Computed properties of Ni3Fe2Co (Cm)

This crystal was modelled from Mn3Fe2Co (Cm; itself made from Fe by substitution) by replacing Mn by Ni.

Method
PBEsol: plane-wave DFT (VASP), gave the structure
MACE-MPA-0: machine-learned potential, relaxed for itself

Computing times, on virtual CPUs of a shared Intel Xeon server
Method | k-points | One run
PBEsol (VASP) | 13×13×7 | 2.3 min on 16 CPUs
RPA@PBEsol (VASP) | n/a | 4.2 h on 16 CPUs
MACE-MPA-0 | n/a | under 1 s on 1 CPU
One run is the wall time to compute the 6-atom cell from scratch, at fixed geometry with those k-points, plus any analysis of its bands, orbitals and charges, which differs between methods. The RPA's time for a cell covers about twenty starts of its program, on the primitive cell and several k-meshes, which count as one run.

The cell's proportions changed by 46% as it relaxed. The density of states is a broadened average over interpolated bands, and can be 20% or more from the value at the Fermi level itself. Bulk Ni3Fe2Co was computed with parallel spins. At its relaxed geometry under PBEsol, one antiparallel start ends about 45 meV per magnetic atom higher, and no other order was tried.

Properties
Property | PBEsol | MACE-MPA-0
Formation energy (eV/atom) | −0.009 | −0.016
Spin moment per atom (μB) | 1.43 | n/a
Volume per atom (Å³) | 10.67 | 11.34
Bulk modulus (GPa) | n/a | 180
Density of states at E_F (states/eV per atom) | 0.97 | n/a

It has no band gap in PBEsol, and the states at the Fermi level are mainly Ni d and Fe d.

Stability
At 0 K, MACE-MPA-0 finds no imaginary vibration in a supercell of 48 atoms. The RPA's numerical error is about 5 meV per atom in a crystal with a clear gap and 15 in one without (40 in a magnetic metal), or at times three times that, so it doesn't resolve smaller differences. Its formation energies count from magnetic elements whose own energies can be 0.1 to 0.2 eV per atom off. In RPA@PBEsol (VASP), at the PBEsol geometry and so with some strain energy, this crystal's formation energy from the elements is −0.032 eV/atom.

Structure
The crystal is monoclinic, Cm (No. 8), with a = 7.882 Å, b = 3.519 Å, c = 4.904 Å, β = 109.7°. Its sites are Ni 2a (0.002, 0, 0.996), 2a (0.667, 0, 0.833), 2a (0.665, 0, 0.333); Fe 2a (0.335, 0, 0.675), 2a (0.999, 0, 0.489); Co 2a (0.332, 0, 0.174).